Tetragonal V2CuAl from first principles

The starting structure is a calculated one from the Alexandria database (agm001243282).

How was it computed?
r2SCAN: meta-GGA DFT (our DFT code), gave the structure
HSE06: hybrid DFT (our DFT code), relaxed for itself

Computing times, on virtual CPUs of a shared AMD EPYC server
Method | k-points | One run
r2SCAN (our DFT code) | 11×11×9 | 24 s on 1 CPU
revTPSS (VASP) | 11×11×9 | not given
rMS-RPBEl (VASP) | 11×11×9 | not given
HSE06 (our DFT code) | 9×9×7 | 58 s on 2 CPUs
HISS (our DFT code) | 9×9×7 | 55 s on 2 CPUs
RPA@r2SCAN (VASP) | n/a | not given
One run is the wall time to compute the 4-atom cell from scratch, at fixed geometry with those k-points, plus any analysis of its bands, orbitals and charges, which differs between methods. The RPA's time for a cell covers about twenty starts of its program, on the primitive cell and several k-meshes, which count as one run.

The plasma energy is the unscreened one, from the bands' slopes on the Fermi surface, which was sampled on a fine grid of its own, and not on the k-mesh. It is not the plasmon's energy, which is shifted by transitions between bands. Among metals that have been measured, Drude fits to optical data mostly come within 10% of such values for simple and noble metals. They are up to about 40% lower for transition metals and their compounds, and lower still for strongly correlated ones. The mean over directions is a root mean square, and can be far from the value in any one direction: here the values in the basal plane and along c differ by a factor of up to 1.8. The resistivity is only the part that phonons cause in a perfect, ordered crystal, by the Boltzmann equation with harmonic phonons and no thermal expansion. In tests, half of 74 compounds measured 1.1 to 2 times r2SCAN's value, or 1.2 to 2.1 times PBEsol's, in part from their defects. A quarter measured more, carbides often several times as much, and a few about a third less than was computed. The mean over directions is the inverse of the mean conductivity, and is near a polycrystal's value. HSE06 tends to make a metal's bands too wide and its moments too large, so a GGA is often nearer to measurement.

Where are the atoms?
The crystal is tetragonal (P4/mmm). Its primitive cell in extended XYZ format, in Å:
4
Lattice="3.5471 0 0 0 3.5471 0 0 0 4.1569" pbc="T T T"
Al 1.774 1.774 0
V 0 1.774 2.078
V 1.774 0 2.078
Cu 0 0 0

What does the calculation predict?
Formation energy (eV/atom): r2SCAN gives −0.171, HSE06 gives −0.164
Volume per atom (Å³): r2SCAN gives 13.08, HSE06 gives 13.04
Resistivity from phonons at 300 K (mean over directions), in μΩ cm: r2SCAN gives 19.2
Drude plasma energy (mean over directions), in eV: r2SCAN gives 4.95

It has no band gap in r2SCAN, and the states at the Fermi level are mainly V d. It has none in HSE06 or HISS either.

What is known of its stability?
At 0 K, r2SCAN finds no imaginary vibration in a supercell of 600 atoms. The RPA's numerical error is about 5 meV per atom in a crystal with a clear gap and 15 in one without, or at times three times that, so it doesn't resolve smaller differences. In RPA@r2SCAN (VASP), at the r2SCAN geometry, this crystal's formation energy from the elements is −0.146 eV/atom.